Relaxed structures: Zr3TaSi2

Films of Zr3TaSi2 with (110) faces were cut to different thicknesses. Each has the bulk's composition, and bare surfaces. Indices refer to the conventional cell of the ordered crystal (Fmm2). On the tetragonal axes of the simpler crystal in which Zr and Ta aren't told apart, (110) is of the type {112}. The in-plane lattice was held at the bulk's, and all atoms relaxed.

Zr3TaSi2 (Fmm2), relaxed in r2SCAN:
{"group": "Fmm2", "cell": {"a": 5.237, "b": 9.053, "c": 9.293}, "sites": [["Si", "8b", 0.25, 0.25, 0.0957], ["Ta", "4a", 0, 0, 0.6842], ["Zr", "4a", 0, 0, 0.0002], ["Zr", "8c", 0, 0.1584, 0.3431]]}

Zr3TaSi2 (Fmm2), relaxed in PBEsol:
{"group": "Fmm2", "cell": {"a": 5.209, "b": 8.972, "c": 9.207}, "sites": [["Si", "8b", 0.25, 0.25, 0.0958], ["Ta", "4a", 0, 0, 0.6841], ["Zr", "4a", 0, 0, 0.9997], ["Zr", "8c", 0, 0.1583, 0.3433]]}

The (110) surface of Zr3TaSi2 (Fmm2), 4.5 Å film, relaxed in r2SCAN:
12
Lattice="5.2292 0 0 0 9.293 0 0 0 16.6794" pbc="T T F"
Zr 2.557 1.43 6.82
Si 4.13 3.606 6.983
Zr 1.446 4.656 7.121
Si 4.039 8.493 7.205
Ta 1.41 7.703 7.566
Zr 3.982 6.062 8.278
Zr 5.205 1.416 8.401
Ta 2.548 3.056 9.113
Si 5.148 3.846 9.475
Zr 2.512 0.01 9.558
Si 5.057 8.252 9.697
Zr 1.401 6.077 9.86

The (110) surface of Zr3TaSi2 (Fmm2), 4.5 Å film, relaxed in PBEsol:
12
Lattice="5.1875 0 0 0 9.2067 0 0 0 16.6794" pbc="T T F"
Zr 2.508 1.417 6.84
Si 4.093 3.578 7.006
Zr 1.436 4.614 7.144
Si 4.009 8.412 7.202
Ta 1.4 7.626 7.558
Zr 3.952 6.005 8.3
Zr 5.162 1.402 8.38
Ta 2.526 3.023 9.122
Zr 2.491 0.01 9.535
Si 5.105 3.809 9.478
Si 5.021 8.182 9.674
Zr 1.418 6.02 9.84

The (110) surface of Zr3TaSi2 (Fmm2), 6.8 Å film, relaxed in r2SCAN:
18
Lattice="5.2292 0 0 0 9.293 0 0 0 18.9328" pbc="T T F"
Zr 2.676 1.453 6.693
Si 4.022 8.341 7.063
Si 3.962 3.765 7.178
Zr 1.37 4.676 7.254
Ta 1.408 7.617 7.449
Zr 0.07 1.432 7.897
Zr 3.893 6.112 8.644
Ta 2.639 2.976 9.466
Si 0.024 3.748 9.466
Si 0.024 8.421 9.466
Zr 2.639 9.265 9.466
Zr 1.384 6.112 10.289
Zr 5.208 1.432 11.035
Ta 3.87 7.617 11.484
Zr 3.908 4.676 11.679
Si 1.316 3.765 11.755
Si 1.256 8.341 11.87
Zr 2.602 1.453 12.239

The (110) surface of Zr3TaSi2 (Fmm2), 6.8 Å film, relaxed in PBEsol:
18
Lattice="5.1875 0 0 0 9.2067 0 0 0 18.9328" pbc="T T F"
Zr 2.626 1.434 6.728
Si 3.994 8.262 7.075
Si 3.927 3.734 7.18
Zr 1.357 4.636 7.275
Ta 1.404 7.545 7.46
Zr 0.058 1.42 7.91
Zr 3.857 6.052 8.654
Ta 2.618 2.95 9.466
Si 0.024 3.716 9.466
Si 0.024 8.343 9.466
Zr 2.618 9.179 9.466
Zr 1.379 6.052 10.279
Zr 5.177 1.42 11.023
Ta 3.831 7.545 11.473
Zr 3.878 4.636 11.657
Si 1.308 3.734 11.753
Si 1.241 8.262 11.858
Zr 2.609 1.434 12.205

The (110) surface of Zr3TaSi2 (Fmm2), 9.0 Å film, relaxed in r2SCAN:
24
Lattice="5.2292 0 0 0 9.293 0 0 0 21.1863" pbc="T T F"
Zr 2.619 1.432 6.69
Si 3.977 8.375 7.03
Si 3.985 3.73 7.082
Zr 1.376 4.652 7.226
Ta 1.39 7.667 7.462
Zr 0.063 1.412 7.93
Zr 3.943 6.114 8.491
Ta 2.623 2.944 9.372
Si 0.015 3.765 9.43
Zr 2.647 9.287 9.471
Si 0.021 8.408 9.573
Zr 1.423 6.113 10.13
Zr 5.173 1.467 11.056
Si 1.347 3.761 11.614
Zr 3.949 4.64 11.716
Ta 3.973 7.59 11.814
Si 1.352 8.411 11.757
Zr 2.654 1.467 12.695
Zr 1.305 6.059 13.256
Ta 5.207 3.02 13.725
Zr 5.22 0.006 13.96
Si 2.611 8.376 14.104
Si 2.62 3.729 14.156
Zr 3.978 6.078 14.497

The (110) surface of Zr3TaSi2 (Fmm2), 9.0 Å film, relaxed in PBEsol:
24
Lattice="5.1875 0 0 0 9.2067 0 0 0 21.1863" pbc="T T F"
Zr 2.589 1.418 6.726
Si 3.959 3.706 7.103
Si 3.959 8.288 7.069
Zr 1.37 4.62 7.255
Ta 1.385 7.59 7.483
Zr 0.053 1.402 7.941
Zr 3.902 6.049 8.528
Ta 2.609 2.919 9.377
Si 0.018 3.729 9.435
Zr 2.617 9.201 9.475
Si 0.003 8.327 9.569
Zr 1.411 6.056 10.139
Zr 5.133 1.453 11.047
Si 1.354 3.724 11.618
Zr 3.927 4.598 11.711
Ta 3.935 7.522 11.809
Si 1.339 8.332 11.751
Zr 2.642 1.446 12.659
Zr 1.303 6.005 13.245
Ta 5.159 2.987 13.703
Zr 5.174 0.017 13.932
Si 2.585 3.685 14.118
Si 2.585 8.309 14.083
Zr 3.955 6.021 14.46

The (110) surface of Zr3TaSi2 (Fmm2), 11.3 Å film, relaxed in r2SCAN:
30
Lattice="5.2292 0 0 0 9.293 0 0 0 23.4397" pbc="T T F"
Zr 2.653 1.441 6.661
Si 4.014 8.361 7.043
Si 3.97 3.737 7.127
Zr 1.377 4.645 7.224
Ta 1.412 7.637 7.444
Zr 0.079 1.426 7.923
Zr 3.935 6.106 8.547
Ta 2.622 2.949 9.413
Si 0.006 3.764 9.437
Zr 2.646 9.286 9.435
Si 0.011 8.408 9.517
Zr 1.427 6.106 10.14
Zr 5.204 1.476 10.997
Si 1.343 3.771 11.72
Zr 3.958 4.661 11.72
Ta 3.958 7.577 11.72
Si 1.343 8.407 11.72
Zr 2.712 1.476 12.442
Zr 1.26 6.106 13.299
Si 2.676 8.408 13.923
Ta 0.065 2.949 14.026
Si 2.681 3.764 14.003
Zr 0.041 9.286 14.005
Zr 3.981 6.106 14.893
Zr 2.608 1.426 15.517
Ta 1.275 7.637 15.996
Zr 1.31 4.645 16.215
Si 3.946 3.737 16.313
Si 3.902 8.361 16.397
Zr 0.033 1.441 16.779

The (110) surface of Zr3TaSi2 (Fmm2), 11.3 Å film, relaxed in PBEsol:
30
Lattice="5.1875 0 0 0 9.2067 0 0 0 23.4397" pbc="T T F"
Zr 2.607 1.424 6.708
Si 3.939 3.708 7.149
Si 3.981 8.28 7.077
Zr 1.363 4.609 7.262
Ta 1.399 7.569 7.471
Zr 0.061 1.412 7.949
Zr 3.893 6.046 8.578
Ta 2.599 2.926 9.423
Zr 2.617 9.202 9.448
Si 0.002 3.729 9.453
Si 5.186 8.328 9.527
Zr 1.413 6.048 10.15
Zr 5.157 1.457 11.002
Si 1.333 3.733 11.72
Zr 3.926 4.618 11.72
Ta 3.926 7.506 11.72
Si 1.333 8.327 11.72
Zr 2.696 1.457 12.438
Zr 1.252 6.048 13.289
Si 2.667 8.328 13.912
Ta 0.067 2.926 14.016
Si 2.663 3.729 13.986
Zr 0.049 9.202 13.991
Zr 3.96 6.046 14.861
Zr 2.604 1.412 15.49
Ta 1.267 7.569 15.968
Zr 1.302 4.609 16.177
Si 3.914 3.708 16.291
Si 3.872 8.28 16.363
Zr 0.058 1.424 16.732
